Relaxed structures: PdSn

Films of PdSn with (11-20) faces were cut to different thicknesses. Each has the bulk's composition, and bare surfaces. The in-plane lattice was held at the bulk's, and all atoms relaxed.

PdSn (P63/mmc), relaxed in r2SCAN:
{"group": "P6_3/mmc", "cell": {"a": 4.093, "c": 5.546}, "sites": [["Pd", "2a", 0, 0, 0], ["Sn", "2c", "1/3", "2/3", 0.25]]}

PdSn (P63/mmc), relaxed in PBEsol:
{"group": "P6_3/mmc", "cell": {"a": 4.075, "c": 5.491}, "sites": [["Pd", "2a", 0, 0, 0], ["Sn", "2c", "1/3", "2/3", 0.25]]}

The (11-20) surface of PdSn (P63/mmc), 4.1 Å film, relaxed in r2SCAN:
8
Lattice="5.5458 0 0 0 7.0886 0 0 0 15.0349" pbc="T T F"
Sn 4.159 1.771 6.059
Sn 1.386 5.318 6.059
Pd 0 0 7.519
Pd 2.773 0 7.519
Pd 0 3.544 7.516
Pd 2.773 3.544 7.516
Sn 1.386 1.773 8.976
Sn 4.159 5.315 8.976

The (11-20) surface of PdSn (P63/mmc), 4.1 Å film, relaxed in PBEsol:
8
Lattice="5.4909 0 0 0 7.0573 0 0 0 15.0349" pbc="T T F"
Sn 4.118 1.765 6.076
Sn 1.373 5.292 6.076
Pd 0 0 7.517
Pd 2.745 0 7.517
Pd 0 3.529 7.518
Pd 2.745 3.529 7.518
Sn 1.373 1.764 8.959
Sn 4.118 5.294 8.959

The (11-20) surface of PdSn (P63/mmc), 6.1 Å film, relaxed in r2SCAN:
12
Lattice="5.5458 0 0 0 7.0886 0 0 0 17.0697" pbc="T T F"
Sn 4.159 1.259 6.559
Pd 0 3.544 6.594
Pd 2.773 3.544 6.594
Sn 1.386 5.83 6.559
Pd 0 0 8.535
Pd 2.773 0 8.535
Sn 1.386 2.357 8.535
Sn 4.159 4.732 8.535
Sn 4.159 1.259 10.511
Pd 0 3.544 10.475
Pd 2.773 3.544 10.475
Sn 1.386 5.83 10.511

The (11-20) surface of PdSn (P63/mmc), 6.1 Å film, relaxed in PBEsol:
12
Lattice="5.4909 0 0 0 7.0573 0 0 0 17.0697" pbc="T T F"
Sn 4.118 1.251 6.563
Pd 0 3.529 6.592
Pd 2.745 3.529 6.592
Sn 1.373 5.806 6.563
Pd 0 0 8.535
Pd 2.745 0 8.535
Sn 1.373 2.352 8.535
Sn 4.118 4.705 8.535
Sn 4.118 1.251 10.507
Pd 0 3.529 10.478
Pd 2.745 3.529 10.478
Sn 1.373 5.806 10.507

The (11-20) surface of PdSn (P63/mmc), 8.1 Å film, relaxed in r2SCAN:
16
Lattice="5.5458 0 0 0 7.0886 0 0 0 19.1046" pbc="T T F"
Sn 4.159 1.261 6.499
Sn 1.386 5.828 6.499
Pd 0 3.544 6.642
Pd 2.773 3.544 6.642
Pd 0 0 8.474
Pd 2.773 0 8.474
Sn 1.386 2.354 8.568
Sn 4.159 4.734 8.568
Sn 4.159 1.19 10.536
Sn 1.386 5.899 10.536
Pd 0 3.544 10.63
Pd 2.773 3.544 10.63
Pd 0 0 12.462
Pd 2.773 0 12.462
Sn 1.386 2.284 12.606
Sn 4.159 4.805 12.606

The (11-20) surface of PdSn (P63/mmc), 8.1 Å film, relaxed in PBEsol:
16
Lattice="5.4909 0 0 0 7.0573 0 0 0 19.1046" pbc="T T F"
Sn 4.118 1.251 6.512
Sn 1.373 5.806 6.512
Pd 0 3.529 6.637
Pd 2.745 3.529 6.637
Pd 0 0 8.486
Pd 2.745 0 8.486
Sn 1.373 2.347 8.567
Sn 4.118 4.71 8.567
Sn 4.118 1.181 10.537
Sn 1.373 5.876 10.537
Pd 0 3.529 10.618
Pd 2.745 3.529 10.618
Pd 0 0 12.467
Pd 2.745 0 12.467
Sn 1.373 2.277 12.593
Sn 4.118 4.78 12.593
